Relaxed structures: Al3As2Sb

Films of Al3As2Sb with (010) faces were cut to different thicknesses. Each has the bulk's composition, and bare surfaces. Indices refer to the conventional cell of the ordered crystal (Imm2). On the cubic axes of the simpler crystal in which As and Sb aren't told apart, (010) is of the type {110}. The in-plane lattice was held at the bulk's, and all atoms relaxed.

The (010) surface of Al3As2Sb (Imm2), 6.3 Å film, relaxed in PBE (GPAW):
6
Lattice="4.1698 0.0001 0 -0.0006 5.8913 0 0 0 17.401" pbc="T T F"
As 2.084 4.381 6.387
Al -0.001 5.57 6.99
Sb 0 1.717 8.701
Al 2.085 3.418 8.701
Al -0.001 5.57 10.411
As 2.084 4.381 11.014

The (010) surface of Al3As2Sb (Imm2), 12.5 Å film, relaxed in PBE (GPAW):
12
Lattice="4.1698 0.0001 0 -0.0006 5.8913 0 0 0 23.6572" pbc="T T F"
As 2.084 4.319 6.369
Al -0.001 5.478 7.025
Al 2.085 3.222 8.604
Sb 0 1.592 8.745
As 2.084 4.512 10.769
Al 0 0.024 10.936
Al 2.085 2.97 12.721
As 0 1.566 12.889
Sb 2.084 4.538 14.912
Al 0 0.276 15.053
Al 2.085 2.532 16.633
As 0 1.373 17.288

The (010) surface of Al3As2Sb (Imm2), 18.8 Å film, relaxed in PBE (GPAW):
18
Lattice="4.1698 0.0001 0 -0.0006 5.8913 0 0 0 29.9134" pbc="T T F"
As 2.084 4.281 6.377
Al -0.001 5.444 7.02
Al 2.085 3.191 8.617
Sb 0 1.561 8.735
As 2.084 4.477 10.785
Al -0.001 5.882 10.92
Al 2.085 2.944 12.751
As 0 1.546 12.856
Al 0 0.207 14.957
Sb 2.084 4.47 14.957
As 0 1.546 17.057
Al 2.085 2.944 17.163
Al -0.001 5.882 18.994
As 2.084 4.477 19.128
Sb 0 1.561 21.179
Al 2.085 3.191 21.296
Al -0.001 5.444 22.893
As 2.084 4.281 23.536
